Relaxed structures: Lu2BiAsO8

Biaxial strain was applied to Lu2BiAsO8 in the (001) plane. Positive strain is tensile. Indices refer to the conventional cell of the ordered crystal (C2). On the tetragonal axes of the simpler crystal in which As and Bi aren't told apart, (001) is of the type {110}. The atoms and the rest of the lattice relaxed, so that the only stress is the imposed one.

Lu2BiAsO8 (C2), -2.4% biaxial strain in the (001) plane, relaxed in r2SCAN (doubtful: two programs disagree under PBEsol):
{"group": "C2", "cell": {"a": 7.029, "b": 10.77, "c": 5.025, "beta": 132.24}, "sites": [["As", "2a", 0, 0.622, 0], ["Bi", "2b", 0, 0.3925, 0.5], ["Lu", "2a", 0, 0.1295, 0], ["Lu", "2b", 0, 0.8691, 0.5], ["O", "4c", 0.1711, 0.7073, 0.9415], ["O", "4c", 0.1741, 0.284, 0.3926], ["O", "4c", 0.2018, 0.9634, 0.0154], ["O", "4c", 0.2095, 0.5388, 0.3958]]}

Lu2BiAsO8 (C2), -2.4% biaxial strain in the (001) plane, relaxed in PBEsol (doubtful: two programs disagree under PBEsol):
{"group": "C2", "cell": {"a": 7.012, "b": 10.721, "c": 5.018, "beta": 132.16}, "sites": [["As", "2a", 0, 0.6214, 0], ["Bi", "2b", 0, 0.3926, 0.5], ["Lu", "2a", 0, 0.1295, 0], ["Lu", "2b", 0, 0.869, 0.5], ["O", "4c", 0.1733, 0.7087, 0.9435], ["O", "4c", 0.1765, 0.2825, 0.395], ["O", "4c", 0.202, 0.9648, 0.0116], ["O", "4c", 0.2108, 0.5378, 0.4008]]}

Lu2BiAsO8 (C2), -2.4% biaxial strain in the (001) plane, relaxed in r2SCAN+rVV10:
{"group": "C2", "cell": {"a": 7.013, "b": 10.719, "c": 5.014, "beta": 132.29}, "sites": [["As", "2a", 0, 0.6221, 0], ["Bi", "2b", 0, 0.3921, 0.5], ["Lu", "2a", 0, 0.1293, 0], ["Lu", "2b", 0, 0.8693, 0.5], ["O", "4c", 0.1718, 0.708, 0.9424], ["O", "4c", 0.1749, 0.2834, 0.3936], ["O", "4c", 0.2021, 0.9638, 0.0149], ["O", "4c", 0.2101, 0.5385, 0.397]]}

Lu2BiAsO8 (C2), -1.2% biaxial strain in the (001) plane, relaxed in r2SCAN (doubtful: two programs disagree under PBEsol):
{"group": "C2", "cell": {"a": 7.116, "b": 10.903, "c": 5.038, "beta": 133.04}, "sites": [["As", "2a", 0, 0.6232, 0], ["Bi", "2b", 0, 0.3896, 0.5], ["Lu", "2a", 0, 0.1285, 0], ["Lu", "2b", 0, 0.869, 0.5], ["O", "4c", 0.1722, 0.7066, 0.9441], ["O", "4c", 0.1743, 0.2853, 0.3909], ["O", "4c", 0.2007, 0.9632, 0.0157], ["O", "4c", 0.2104, 0.5397, 0.3964]]}

Lu2BiAsO8 (C2), -1.2% biaxial strain in the (001) plane, relaxed in PBEsol (doubtful: two programs disagree under PBEsol):
{"group": "C2", "cell": {"a": 7.098, "b": 10.853, "c": 5.029, "beta": 132.96}, "sites": [["As", "2a", 0, 0.623, 0], ["Bi", "2b", 0, 0.39, 0.5], ["Lu", "2a", 0, 0.1285, 0], ["Lu", "2b", 0, 0.8688, 0.5], ["O", "4c", 0.1747, 0.7078, 0.9461], ["O", "4c", 0.1769, 0.2839, 0.3936], ["O", "4c", 0.2003, 0.9646, 0.0118], ["O", "4c", 0.211, 0.5386, 0.4007]]}

Lu2BiAsO8 (C2), -1.2% biaxial strain in the (001) plane, relaxed in r2SCAN+rVV10:
{"group": "C2", "cell": {"a": 7.099, "b": 10.851, "c": 5.028, "beta": 133.11}, "sites": [["As", "2a", 0, 0.6233, 0], ["Bi", "2b", 0, 0.3891, 0.5], ["Lu", "2a", 0, 0.1283, 0], ["Lu", "2b", 0, 0.8693, 0.5], ["O", "4c", 0.1731, 0.7072, 0.9453], ["O", "4c", 0.1753, 0.2848, 0.3918], ["O", "4c", 0.201, 0.9636, 0.0155], ["O", "4c", 0.211, 0.5394, 0.3974]]}

Lu2BiAsO8 (C2), +1.2% biaxial strain in the (001) plane, relaxed in r2SCAN (doubtful: the cells may differ in a second way, such as a distortion that only some of them made, so their differences needn't come from the stated change):
{"group": "C2", "cell": {"a": 7.176, "b": 11.168, "c": 5.043, "beta": 133.73}, "sites": [["As", "2b", 0, 0.3758, 0.5], ["Bi", "2a", 0, 0.6134, 0], ["Lu", "2a", 0, 0.1315, 0], ["Lu", "2b", 0, 0.8726, 0.5], ["O", "4c", 0.1734, 0.2948, 0.4463], ["O", "4c", 0.1742, 0.7129, 0.8884], ["O", "4c", 0.2, 0.0375, 0.5161], ["O", "4c", 0.2122, 0.4581, 0.898]]}

Lu2BiAsO8 (C2), +1.2% biaxial strain in the (001) plane, relaxed in PBEsol (doubtful: the cells may differ in a second way, such as a distortion that only some of them made, so their differences needn't come from the stated change):
{"group": "C2", "cell": {"a": 7.161, "b": 11.117, "c": 5.028, "beta": 133.7}, "sites": [["As", "2b", 0, 0.3758, 0.5], ["Bi", "2a", 0, 0.6127, 0], ["Lu", "2a", 0, 0.1319, 0], ["Lu", "2b", 0, 0.8726, 0.5], ["O", "4c", 0.1761, 0.2937, 0.4482], ["O", "4c", 0.1767, 0.7143, 0.8911], ["O", "4c", 0.1988, 0.0362, 0.5116], ["O", "4c", 0.2121, 0.4594, 0.9019]]}

Lu2BiAsO8 (C2), +1.2% biaxial strain in the (001) plane, relaxed in r2SCAN+rVV10 (doubtful: the cells may differ in a second way, such as a distortion that only some of them made, so their differences needn't come from the stated change):
{"group": "C2", "cell": {"a": 7.153, "b": 11.114, "c": 5.032, "beta": 133.74}, "sites": [["As", "2b", 0, 0.3759, 0.5], ["Bi", "2a", 0, 0.6137, 0], ["Lu", "2a", 0, 0.131, 0], ["Lu", "2b", 0, 0.8727, 0.5], ["O", "4c", 0.174, 0.2942, 0.4469], ["O", "4c", 0.175, 0.7135, 0.8891], ["O", "4c", 0.2002, 0.0371, 0.516], ["O", "4c", 0.2127, 0.4587, 0.8987]]}

Lu2BiAsO8 (C2), +2.4% biaxial strain in the (001) plane, relaxed in r2SCAN (doubtful: two programs disagree under PBEsol):
{"group": "C2", "cell": {"a": 7.115, "b": 11.3, "c": 5.029, "beta": 132.85}, "sites": [["As", "2b", 0, 0.3772, 0.5], ["Bi", "2a", 0, 0.6091, 0], ["Lu", "2a", 0, 0.1328, 0], ["Lu", "2b", 0, 0.8713, 0.5], ["O", "4c", 0.1716, 0.2963, 0.4419], ["O", "4c", 0.1721, 0.7123, 0.8877], ["O", "4c", 0.1991, 0.0384, 0.5141], ["O", "4c", 0.2101, 0.4577, 0.8974]]}

Lu2BiAsO8 (C2), +2.4% biaxial strain in the (001) plane, relaxed in PBEsol (doubtful: two programs disagree under PBEsol):
{"group": "C2", "cell": {"a": 7.098, "b": 11.248, "c": 5.01, "beta": 132.77}, "sites": [["As", "2b", 0, 0.3773, 0.5], ["Bi", "2a", 0, 0.6083, 0], ["Lu", "2a", 0, 0.1333, 0], ["Lu", "2b", 0, 0.8713, 0.5], ["O", "4c", 0.1738, 0.2952, 0.4432], ["O", "4c", 0.1741, 0.7137, 0.89], ["O", "4c", 0.1978, 0.037, 0.5093], ["O", "4c", 0.2103, 0.4589, 0.9018]]}

Lu2BiAsO8 (C2), +2.4% biaxial strain in the (001) plane, relaxed in r2SCAN+rVV10 (doubtful: the cells may differ in a second way, such as a distortion that only some of them made, so their differences needn't come from the stated change):
{"group": "C2", "cell": {"a": 7.091, "b": 11.246, "c": 5.017, "beta": 132.85}, "sites": [["As", "2b", 0, 0.3772, 0.5], ["Bi", "2a", 0, 0.6092, 0], ["Lu", "2a", 0, 0.1324, 0], ["Lu", "2b", 0, 0.8714, 0.5], ["O", "4c", 0.1721, 0.2958, 0.4424], ["O", "4c", 0.1726, 0.713, 0.8885], ["O", "4c", 0.1991, 0.038, 0.5137], ["O", "4c", 0.2105, 0.4582, 0.8982]]}

Lu2BiAsO8 (C2), +2.4% biaxial strain in the (001) plane, other dimensions held, relaxed in r2SCAN:
{"group": "C2", "cell": {"a": 7.292, "b": 11.3, "c": 5.12, "beta": 133.95}, "sites": [["As", "2a", 0, 0.374, 0], ["Bi", "2b", 0, 0.6188, 0.5], ["Lu", "2a", 0, 0.8745, 0], ["Lu", "2b", 0, 0.1319, 0.5], ["O", "4c", 0.1725, 0.295, 0.3968], ["O", "4c", 0.1739, 0.7112, 0.9628], ["O", "4c", 0.2012, 0.0388, 0.3821], ["O", "4c", 0.2138, 0.4555, 0.0308]]}

Lu2BiAsO8 (C2), +2.4% biaxial strain in the (001) plane, other dimensions held, relaxed in PBEsol:
{"group": "C2", "cell": {"a": 7.285, "b": 11.248, "c": 5.107, "beta": 133.95}, "sites": [["As", "2a", 0, 0.3739, 0], ["Bi", "2b", 0, 0.6172, 0.5], ["Lu", "2a", 0, 0.8741, 0], ["Lu", "2b", 0, 0.1325, 0.5], ["O", "4c", 0.1755, 0.2941, 0.4008], ["O", "4c", 0.1762, 0.7126, 0.9645], ["O", "4c", 0.1992, 0.0375, 0.3834], ["O", "4c", 0.2127, 0.457, 0.0253]]}

Lu2BiAsO8 (C2), +2.4% biaxial strain in the (001) plane, other dimensions held, relaxed in r2SCAN+rVV10:
{"group": "C2", "cell": {"a": 7.266, "b": 11.246, "c": 5.113, "beta": 134.0}, "sites": [["As", "2a", 0, 0.374, 0], ["Bi", "2b", 0, 0.6202, 0.5], ["Lu", "2a", 0, 0.8747, 0], ["Lu", "2b", 0, 0.1306, 0.5], ["O", "4c", 0.1737, 0.2943, 0.3974], ["O", "4c", 0.1751, 0.7117, 0.9648], ["O", "4c", 0.2021, 0.0382, 0.3827], ["O", "4c", 0.2151, 0.4561, 0.0327]]}
